Orthorhombic ZrGeSi2O8 from first principles

This crystal was built from SnGeSi2O8 (Imm2; itself made from GeO2 by substitution) by replacing Sn by Zr.

How was it computed?
PBEsol: plane-wave DFT (GPAW), gave the structure
HSE06@PBE: hybrid DFT (GPAW), at the PBEsol geometry
SevenNet-l3i5+D3(BJ): machine-learned potential, relaxed for itself

Computing times, on virtual CPUs of a shared server
Method | k-points | One run
PBEsol (GPAW) | 6×6×6 | 3.2 min on 4 CPUs
mBJ (VASP) | 6×6×6 | not given
HSE06@PBE (GPAW) | 4×4×4 | 7.8 min on 4 CPUs
SevenNet-l3i5+D3(BJ) | n/a | 1.4 s on 1 CPU
One run is the wall time to compute the 12-atom cell from scratch, at fixed geometry with those k-points, plus any analysis of its bands, orbitals and charges, which differs between methods.

A machine-learned potential finds that this structure, once disturbed, distorts and gains at least 19 meV per atom.

Where are the atoms?
The crystal is orthorhombic (Imm2). Its primitive cell in POSCAR format:
ZrGeSi2O8
1.0
-2.9092 3.2007 3.0773
-2.9092 -3.2007 -3.0773
2.9092 -3.2007 3.0773
O Si Ge Zr
8 2 1 1
Direct
0.015 0.6992 0.6842
0.0853 0.2809 0.8045
0.015 0.3308 0.3158
0.4764 0.2809 0.1955
0.4893 0.1761 0.6869
0.5182 0.7182 0.8
0.4893 0.8024 0.3131
0.9182 0.7182 0.2
0.2426 0.7426 0.5
0.4989 0.4989 0
0.7552 0.2552 0.5
0.9965 0.9965 0

What does the calculation predict?
Property | Method and value
Band gap (eV) | PBEsol gives 2.61, HSE06@PBE gives 4.55
Formation energy (eV/atom) | PBEsol gives −2.535, SevenNet-l3i5+D3(BJ) gives −2.476
Volume per atom (Å³) | PBEsol gives 9.55, SevenNet-l3i5+D3(BJ) gives 9.64
Harmonic-mean electron mass (m_e) | PBEsol gives 0.408

In PBEsol the gap is direct; the valence edge is mainly O p.

What is known of its stability?
At 0 K, SevenNet-l3i5+D3(BJ) finds it unstable, with imaginary vibration at the zone centre (down to 220i cm⁻¹).